Relaxed structures: Mn3Ge

Biaxial strain was applied to Mn3Ge in the (10-10) plane. Positive strain is tensile. The atoms and the rest of the lattice relaxed, so that the only stress is the imposed one.

Mn3Ge (P63/mmc), +1.2% biaxial strain in the (10-10) plane, spin-polarized, relaxed in PBE (GPAW):
{"group": "Cmcm", "cell": {"a": 5.231, "b": 8.832, "c": 4.229}, "sites": [["Ge", "4c", 0, 0.335, 0.75], ["Mn", "4c", 0, 0.1498, 0.25], ["Mn", "8g", 0.2464, 0.0868, 0.75]]}

Mn3Ge (P63/mmc), +2.4% biaxial strain in the (10-10) plane, spin-polarized, relaxed in PBE (GPAW):
{"group": "Cmcm", "cell": {"a": 5.293, "b": 8.754, "c": 4.279}, "sites": [["Ge", "4c", 0, 0.3373, 0.75], ["Mn", "4c", 0, 0.1466, 0.25], ["Mn", "8g", 0.2467, 0.09, 0.75]]}

Mn3Ge (P63/mmc), +3.6% biaxial strain in the (10-10) plane, spin-polarized, relaxed in PBE (GPAW):
{"group": "Cmcm", "cell": {"a": 5.355, "b": 8.687, "c": 4.329}, "sites": [["Ge", "4c", 0, 0.3391, 0.75], ["Mn", "4c", 0, 0.1452, 0.25], ["Mn", "8g", 0.2463, 0.0917, 0.75]]}

Mn3Ge (P63/mmc), +3.6% biaxial strain in the (10-10) plane, other dimensions held, spin-polarized, relaxed in PBE (GPAW):
{"group": "Cmcm", "cell": {"a": 5.355, "b": 8.952, "c": 4.329}, "sites": [["Ge", "4c", 0, 0.3368, 0.75], ["Mn", "4c", 0, 0.1445, 0.25], ["Mn", "8g", 0.2457, 0.0907, 0.75]]}
